Relaxed structures: Al2AsSb

Biaxial strain was applied to Al2AsSb in the (0001) plane. Positive strain is tensile. The atoms and the rest of the lattice relaxed, so that the only stress is the imposed one.

Al2AsSb (P3m1), relaxed in r2SCAN (our DFT code):
{"group": "P3m1", "cell": {"a": 4.179, "c": 20.697}, "sites": [["Al", "1b", "1/3", "2/3", 0.3311], ["Al", "1b", "1/3", "2/3", 0.6641], ["Al", "1b", "1/3", "2/3", 0.9977], ["Al", "1c", "2/3", "1/3", 0.154], ["Al", "1c", "2/3", "1/3", 0.5083], ["Al", "1c", "2/3", "1/3", 0.8416], ["As", "1b", "1/3", "2/3", 0.5446], ["As", "1b", "1/3", "2/3", 0.8781], ["As", "1c", "2/3", "1/3", 0.0345], ["Sb", "1b", "1/3", "2/3", 0.2024], ["Sb", "1c", "2/3", "1/3", 0.3791], ["Sb", "1c", "2/3", "1/3", 0.7126]]}

Al2AsSb (P3m1), relaxed in WC (Quantum ESPRESSO):
{"group": "P3m1", "cell": {"a": 4.172, "c": 20.647}, "sites": [["Al", "1b", "1/3", "2/3", 0.3311], ["Al", "1b", "1/3", "2/3", 0.6642], ["Al", "1b", "1/3", "2/3", 0.9979], ["Al", "1c", "2/3", "1/3", 0.1542], ["Al", "1c", "2/3", "1/3", 0.5082], ["Al", "1c", "2/3", "1/3", 0.8416], ["As", "1b", "1/3", "2/3", 0.5444], ["As", "1b", "1/3", "2/3", 0.8779], ["As", "1c", "2/3", "1/3", 0.0344], ["Sb", "1b", "1/3", "2/3", 0.2025], ["Sb", "1c", "2/3", "1/3", 0.3791], ["Sb", "1c", "2/3", "1/3", 0.7126]]}

Al2AsSb (P3m1), -1% biaxial strain in the (0001) plane, relaxed in r2SCAN (our DFT code):
{"group": "P3m1", "cell": {"a": 4.137, "c": 20.787}, "sites": [["Al", "1b", "1/3", "2/3", 0.3306], ["Al", "1b", "1/3", "2/3", 0.6637], ["Al", "1b", "1/3", "2/3", 0.9974], ["Al", "1c", "2/3", "1/3", 0.1535], ["Al", "1c", "2/3", "1/3", 0.508], ["Al", "1c", "2/3", "1/3", 0.8413], ["As", "1b", "1/3", "2/3", 0.5448], ["As", "1b", "1/3", "2/3", 0.8784], ["As", "1c", "2/3", "1/3", 0.0347], ["Sb", "1b", "1/3", "2/3", 0.2028], ["Sb", "1c", "2/3", "1/3", 0.3796], ["Sb", "1c", "2/3", "1/3", 0.7131]]}

Al2AsSb (P3m1), -1% biaxial strain in the (0001) plane, relaxed in PBEsol (our DFT code):
{"group": "P3m1", "cell": {"a": 4.129, "c": 20.74}, "sites": [["Al", "1b", "1/3", "2/3", 0.3306], ["Al", "1b", "1/3", "2/3", 0.6637], ["Al", "1b", "1/3", "2/3", 0.9975], ["Al", "1c", "2/3", "1/3", 0.1535], ["Al", "1c", "2/3", "1/3", 0.5081], ["Al", "1c", "2/3", "1/3", 0.8414], ["As", "1b", "1/3", "2/3", 0.5447], ["As", "1b", "1/3", "2/3", 0.8783], ["As", "1c", "2/3", "1/3", 0.0345], ["Sb", "1b", "1/3", "2/3", 0.2028], ["Sb", "1c", "2/3", "1/3", 0.3798], ["Sb", "1c", "2/3", "1/3", 0.7132]]}

Al2AsSb (P3m1), -1% biaxial strain in the (0001) plane, relaxed in WC (Quantum ESPRESSO):
{"group": "P3m1", "cell": {"a": 4.13, "c": 20.747}, "sites": [["Al", "1b", "1/3", "2/3", 0.3307], ["Al", "1b", "1/3", "2/3", 0.6637], ["Al", "1b", "1/3", "2/3", 0.9975], ["Al", "1c", "2/3", "1/3", 0.1537], ["Al", "1c", "2/3", "1/3", 0.5079], ["Al", "1c", "2/3", "1/3", 0.8412], ["As", "1b", "1/3", "2/3", 0.5447], ["As", "1b", "1/3", "2/3", 0.8782], ["As", "1c", "2/3", "1/3", 0.0347], ["Sb", "1b", "1/3", "2/3", 0.203], ["Sb", "1c", "2/3", "1/3", 0.3796], ["Sb", "1c", "2/3", "1/3", 0.7131]]}

Al2AsSb (P3m1), -2% biaxial strain in the (0001) plane, relaxed in r2SCAN (our DFT code):
{"group": "P3m1", "cell": {"a": 4.095, "c": 20.881}, "sites": [["Al", "1b", "1/3", "2/3", 0.3302], ["Al", "1b", "1/3", "2/3", 0.6633], ["Al", "1b", "1/3", "2/3", 0.9971], ["Al", "1c", "2/3", "1/3", 0.153], ["Al", "1c", "2/3", "1/3", 0.5077], ["Al", "1c", "2/3", "1/3", 0.8411], ["As", "1b", "1/3", "2/3", 0.5452], ["As", "1b", "1/3", "2/3", 0.8787], ["As", "1c", "2/3", "1/3", 0.0349], ["Sb", "1b", "1/3", "2/3", 0.2031], ["Sb", "1c", "2/3", "1/3", 0.3801], ["Sb", "1c", "2/3", "1/3", 0.7136]]}

Al2AsSb (P3m1), -2% biaxial strain in the (0001) plane, relaxed in PBEsol (our DFT code):
{"group": "P3m1", "cell": {"a": 4.087, "c": 20.846}, "sites": [["Al", "1b", "1/3", "2/3", 0.3302], ["Al", "1b", "1/3", "2/3", 0.6633], ["Al", "1b", "1/3", "2/3", 0.9971], ["Al", "1c", "2/3", "1/3", 0.153], ["Al", "1c", "2/3", "1/3", 0.5078], ["Al", "1c", "2/3", "1/3", 0.8411], ["As", "1b", "1/3", "2/3", 0.5451], ["As", "1b", "1/3", "2/3", 0.8786], ["As", "1c", "2/3", "1/3", 0.0348], ["Sb", "1b", "1/3", "2/3", 0.2032], ["Sb", "1c", "2/3", "1/3", 0.3803], ["Sb", "1c", "2/3", "1/3", 0.7137]]}

Al2AsSb (P3m1), -2% biaxial strain in the (0001) plane, relaxed in WC (Quantum ESPRESSO):
{"group": "P3m1", "cell": {"a": 4.088, "c": 20.855}, "sites": [["Al", "1b", "1/3", "2/3", 0.3302], ["Al", "1b", "1/3", "2/3", 0.6633], ["Al", "1b", "1/3", "2/3", 0.9971], ["Al", "1c", "2/3", "1/3", 0.1532], ["Al", "1c", "2/3", "1/3", 0.5076], ["Al", "1c", "2/3", "1/3", 0.8409], ["As", "1b", "1/3", "2/3", 0.545], ["As", "1b", "1/3", "2/3", 0.8786], ["As", "1c", "2/3", "1/3", 0.0349], ["Sb", "1b", "1/3", "2/3", 0.2034], ["Sb", "1c", "2/3", "1/3", 0.3802], ["Sb", "1c", "2/3", "1/3", 0.7136]]}

Al2AsSb (P3m1), -3% biaxial strain in the (0001) plane, relaxed in r2SCAN (our DFT code):
{"group": "P3m1", "cell": {"a": 4.053, "c": 20.978}, "sites": [["Al", "1b", "1/3", "2/3", 0.3298], ["Al", "1b", "1/3", "2/3", 0.6629], ["Al", "1b", "1/3", "2/3", 0.9968], ["Al", "1c", "2/3", "1/3", 0.1525], ["Al", "1c", "2/3", "1/3", 0.5074], ["Al", "1c", "2/3", "1/3", 0.8408], ["As", "1b", "1/3", "2/3", 0.5455], ["As", "1b", "1/3", "2/3", 0.879], ["As", "1c", "2/3", "1/3", 0.0351], ["Sb", "1b", "1/3", "2/3", 0.2035], ["Sb", "1c", "2/3", "1/3", 0.3806], ["Sb", "1c", "2/3", "1/3", 0.714]]}

Al2AsSb (P3m1), -3% biaxial strain in the (0001) plane, relaxed in PBEsol (our DFT code):
{"group": "P3m1", "cell": {"a": 4.045, "c": 20.954}, "sites": [["Al", "1b", "1/3", "2/3", 0.3297], ["Al", "1b", "1/3", "2/3", 0.6629], ["Al", "1b", "1/3", "2/3", 0.9967], ["Al", "1c", "2/3", "1/3", 0.1525], ["Al", "1c", "2/3", "1/3", 0.5074], ["Al", "1c", "2/3", "1/3", 0.8407], ["As", "1b", "1/3", "2/3", 0.5454], ["As", "1b", "1/3", "2/3", 0.879], ["As", "1c", "2/3", "1/3", 0.0351], ["Sb", "1b", "1/3", "2/3", 0.2037], ["Sb", "1c", "2/3", "1/3", 0.3808], ["Sb", "1c", "2/3", "1/3", 0.7142]]}

Al2AsSb (P3m1), -3% biaxial strain in the (0001) plane, relaxed in WC (Quantum ESPRESSO):
{"group": "P3m1", "cell": {"a": 4.047, "c": 20.96}, "sites": [["Al", "1b", "1/3", "2/3", 0.3297], ["Al", "1b", "1/3", "2/3", 0.6629], ["Al", "1b", "1/3", "2/3", 0.9968], ["Al", "1c", "2/3", "1/3", 0.1527], ["Al", "1c", "2/3", "1/3", 0.5072], ["Al", "1c", "2/3", "1/3", 0.8405], ["As", "1b", "1/3", "2/3", 0.5454], ["As", "1b", "1/3", "2/3", 0.8789], ["As", "1c", "2/3", "1/3", 0.0352], ["Sb", "1b", "1/3", "2/3", 0.2038], ["Sb", "1c", "2/3", "1/3", 0.3807], ["Sb", "1c", "2/3", "1/3", 0.7141]]}

Al2AsSb (P3m1), -3% biaxial strain in the (0001) plane, other dimensions held, relaxed in r2SCAN (our DFT code):
{"group": "P3m1", "cell": {"a": 4.053, "c": 20.701}, "sites": [["Al", "1b", "1/3", "2/3", 0.3301], ["Al", "1b", "1/3", "2/3", 0.6631], ["Al", "1b", "1/3", "2/3", 0.997], ["Al", "1c", "2/3", "1/3", 0.1527], ["Al", "1c", "2/3", "1/3", 0.5078], ["Al", "1c", "2/3", "1/3", 0.8411], ["As", "1b", "1/3", "2/3", 0.5451], ["As", "1b", "1/3", "2/3", 0.8787], ["As", "1c", "2/3", "1/3", 0.0347], ["Sb", "1b", "1/3", "2/3", 0.2033], ["Sb", "1c", "2/3", "1/3", 0.3805], ["Sb", "1c", "2/3", "1/3", 0.7139]]}

Al2AsSb (P3m1), -3% biaxial strain in the (0001) plane, other dimensions held, relaxed in PBEsol (our DFT code):
{"group": "P3m1", "cell": {"a": 4.045, "c": 20.638}, "sites": [["Al", "1b", "1/3", "2/3", 0.33], ["Al", "1b", "1/3", "2/3", 0.6631], ["Al", "1b", "1/3", "2/3", 0.997], ["Al", "1c", "2/3", "1/3", 0.1526], ["Al", "1c", "2/3", "1/3", 0.5079], ["Al", "1c", "2/3", "1/3", 0.8412], ["As", "1b", "1/3", "2/3", 0.545], ["As", "1b", "1/3", "2/3", 0.8785], ["As", "1c", "2/3", "1/3", 0.0345], ["Sb", "1b", "1/3", "2/3", 0.2034], ["Sb", "1c", "2/3", "1/3", 0.3806], ["Sb", "1c", "2/3", "1/3", 0.714]]}

Al2AsSb (P3m1), -3% biaxial strain in the (0001) plane, other dimensions held, relaxed in WC (Quantum ESPRESSO):
{"group": "P3m1", "cell": {"a": 4.047, "c": 20.647}, "sites": [["Al", "1b", "1/3", "2/3", 0.3301], ["Al", "1b", "1/3", "2/3", 0.6632], ["Al", "1b", "1/3", "2/3", 0.9971], ["Al", "1c", "2/3", "1/3", 0.1529], ["Al", "1c", "2/3", "1/3", 0.5077], ["Al", "1c", "2/3", "1/3", 0.8409], ["As", "1b", "1/3", "2/3", 0.5449], ["As", "1b", "1/3", "2/3", 0.8785], ["As", "1c", "2/3", "1/3", 0.0347], ["Sb", "1b", "1/3", "2/3", 0.2035], ["Sb", "1c", "2/3", "1/3", 0.3805], ["Sb", "1c", "2/3", "1/3", 0.7139]]}
